Relaxed structures: CrIr4

In CrIr4, every Ir atom was replaced by Cu, Ru or Pt. Each began in the structure of CrIr4, and the atoms and the lattice relaxed within its symmetry.

CrCu4 (I4/m), spin-polarized, relaxed in PBEsol (VASP):
{"group": "I4/m", "cell": {"a": 5.721, "c": 3.605}, "sites": [["Cr", "2a", 0, 0, 0], ["Cu", "8h", 0.0982, 0.6985, 0.5]]}

CrRu4 (I4/m), relaxed in PBEsol (VASP):
{"group": "I4/m", "cell": {"a": 5.912, "c": 3.726}, "sites": [["Cr", "2a", 0, 0, 0], ["Ru", "8h", 0.1011, 0.7015, 0.5]]}

CrPt4 (I4/m), spin-polarized, not the ground state, relaxed in PBEsol (VASP):
{"group": "I4/m", "cell": {"a": 6.115, "c": 3.839}, "sites": [["Cr", "2a", 0, 0, 0], ["Pt", "8h", 0.1024, 0.7045, 0.5]]}

CrCu4 (I4/m), held on the lattice of CrIr4, spin-polarized, relaxed in PBEsol (VASP):
{"group": "I4/m", "cell": {"a": 5.99, "c": 3.773}, "sites": [["Cr", "2a", 0, 0, 0], ["Cu", "8h", 0.0974, 0.6974, 0.5]]}
